Relaxed structures: Ge2SiN4

Biaxial strain was applied to Ge2SiN4 in the (001) plane. Positive strain is tensile. The atoms and the rest of the lattice relaxed, so that the only stress is the imposed one.

Ge2SiN4 (Imma), -1% biaxial strain in the (001) plane, relaxed in PBE (VASP):
{"group": "Imma", "cell": {"a": 5.678, "b": 5.707, "c": 8.203}, "sites": [["Ge", "4b", 0, 0, 0.5], ["Ge", "4e", 0, 0.25, 0.1224], ["N", "8h", 0, 0.0246, 0.7447], ["N", "8i", 0.2371, 0.25, 0.5171], ["Si", "4d", 0.25, 0.25, 0.75]]}

Ge2SiN4 (Imma), -2% biaxial strain in the (001) plane, relaxed in PBE (VASP):
{"group": "Imma", "cell": {"a": 5.621, "b": 5.649, "c": 8.269}, "sites": [["Ge", "4b", 0, 0, 0.5], ["Ge", "4e", 0, 0.25, 0.1227], ["N", "8h", 0, 0.0234, 0.7439], ["N", "8i", 0.2385, 0.25, 0.5179], ["Si", "4d", 0.25, 0.25, 0.75]]}

Ge2SiN4 (Imma), -3% biaxial strain in the (001) plane, relaxed in PBE (VASP):
{"group": "Imma", "cell": {"a": 5.564, "b": 5.592, "c": 8.338}, "sites": [["Ge", "4b", 0, 0, 0.5], ["Ge", "4e", 0, 0.25, 0.1229], ["N", "8h", 0, 0.0222, 0.743], ["N", "8i", 0.24, 0.25, 0.5188], ["Si", "4d", 0.25, 0.25, 0.75]]}

Ge2SiN4 (Imma), -3% biaxial strain in the (001) plane, other dimensions held, relaxed in PBE (VASP):
{"group": "Imma", "cell": {"a": 5.564, "b": 5.592, "c": 8.137}, "sites": [["Ge", "4b", 0, 0, 0.5], ["Ge", "4e", 0, 0.25, 0.1229], ["N", "8h", 0, 0.0229, 0.7442], ["N", "8i", 0.2391, 0.25, 0.5177], ["Si", "4d", 0.25, 0.25, 0.75]]}
